Relaxed structures: HfReSi

Films of HfReSi with (10-10) faces were cut to different thicknesses. Each has the bulk's composition, and bare surfaces. Indices refer to the conventional cell of the ordered crystal (P-62m). The in-plane lattice was held at the bulk's, and all atoms relaxed.

The (10-10) surface of HfReSi (P-62m), 6.0 Å film, relaxed in r2SCAN (VASP):
9
Lattice="6.9324 0 0 0 3.3797 0 0 0 17.8235" pbc="T T F"
Hf 2.14 1.69 6.648
Si 6.857 0 6.794
Re 4.353 0 7.428
Re 1.667 0 8.912
Si 3.501 1.69 8.912
Hf 6.259 1.69 8.912
Re 4.353 0 10.395
Si 6.857 0 11.029
Hf 2.14 1.69 11.176

The (10-10) surface of HfReSi (P-62m), 6.0 Å film, relaxed in PBEsol (VASP):
9
Lattice="6.9081 0 0 0 3.3646 0 0 0 17.8235" pbc="T T F"
Hf 2.141 1.682 6.649
Si 6.835 0 6.801
Re 4.342 0 7.441
Re 1.652 0 8.912
Si 3.472 1.682 8.912
Hf 6.232 1.682 8.912
Re 4.342 0 10.383
Si 6.835 0 11.022
Hf 2.141 1.682 11.175

The (10-10) surface of HfReSi (P-62m), 12.0 Å film, relaxed in r2SCAN (VASP):
18
Lattice="6.9324 0 0 0 3.3797 0 0 0 23.8061" pbc="T T F"
Hf 2.149 1.69 6.629
Si 6.858 0 6.784
Re 4.335 0 7.399
Re 1.678 0 8.895
Si 3.501 1.69 8.917
Hf 6.266 1.69 8.904
Re 4.354 0 10.452
Si 6.926 0 10.905
Hf 2.061 1.69 11.311
Hf 5.527 1.69 12.495
Si 3.46 0 12.901
Re 0.887 0 13.354
Re 5.144 0 14.911
Si 0.035 1.69 14.89
Hf 2.8 1.69 14.902
Re 0.869 0 16.407
Si 3.392 0 17.022
Hf 5.615 1.69 17.177

The (10-10) surface of HfReSi (P-62m), 12.0 Å film, relaxed in PBEsol (VASP):
18
Lattice="6.9081 0 0 0 3.3646 0 0 0 23.8061" pbc="T T F"
Hf 2.154 1.682 6.642
Si 6.833 0 6.802
Re 4.323 0 7.418
Re 1.667 0 8.902
Si 3.484 1.682 8.933
Hf 6.242 1.682 8.916
Re 4.338 0 10.462
Si 6.902 0 10.907
Hf 2.051 1.682 11.314
Hf 5.505 1.682 12.492
Si 3.448 0 12.899
Re 0.884 0 13.344
Re 5.121 0 14.905
Si 0.03 1.682 14.874
Hf 2.788 1.682 14.89
Re 0.869 0 16.388
Si 3.379 0 17.004
Hf 5.608 1.682 17.164
